Tetragonal Ca2CoAg from first principles

The starting structure is that of TmPd (Pm-3m), with Pd replaced by equal parts of Co and Ag and Tm replaced by Ca in one ordered arrangement.

PBEsol: plane-wave DFT (VASP), gave the structure
MACE-MPA-0: machine-learned potential, relaxed for itself
LAK: meta-GGA DFT (VASP), at the PBEsol geometry

Computing times, on virtual CPUs of a shared server
Method | k-points | One run
PBEsol (VASP) | 11×11×5 | 2.3 min on 4 CPUs
LAK (VASP) | 11×11×5 | 34 min on 2 CPUs
MACE-MPA-0 | n/a | under 1 s on 1 CPU
One run is the wall time to compute the 4-atom cell from scratch, at fixed geometry with those k-points, plus any analysis of its bands, orbitals and charges, which differs between methods.

The density of states is a broadened average over interpolated bands, and can be 20% or more from the value at the Fermi level itself. The Fermi velocity is from interpolated bands, which at times puts it 10 to 20% too low. Bulk Ca2CoAg was computed with parallel spins. At its relaxed geometry under PBEsol, the lower of two antiparallel starts ends within 15 meV per magnetic atom, so the true order is left open.

Property | PBEsol | MACE-MPA-0 | LAK
Formation energy (eV/atom) | 0.126 | 0.063 | n/a
Spin moment per atom (μB) | 0.16 | n/a | 0.14
Volume per atom (Å³) | 21.35 | 22.91 | n/a
Bulk modulus (GPa) | n/a | 39 | n/a
Density of states at E_F (states/eV per atom) | 0.99 | n/a | 0.65
Mean Fermi velocity (10⁵ m/s) | 2.6 | n/a | 2.6

It has no band gap in PBEsol, and the states at the Fermi level are mainly Co d.

At 0 K, MACE-MPA-0 finds no imaginary vibration in a supercell of 16 atoms. In PBEsol it is unstable against its elements.

The crystal is tetragonal (P4/mmm). Its primitive cell in POSCAR format:
Ca2CoAg
1.0
-3.4412 0 0
0 -3.4412 0
0 0 7.2103
Ca Co Ag
2 1 1
Direct
0.5 0.5 0.275
0.5 0.5 0.725
0 0 0.5
0 0 0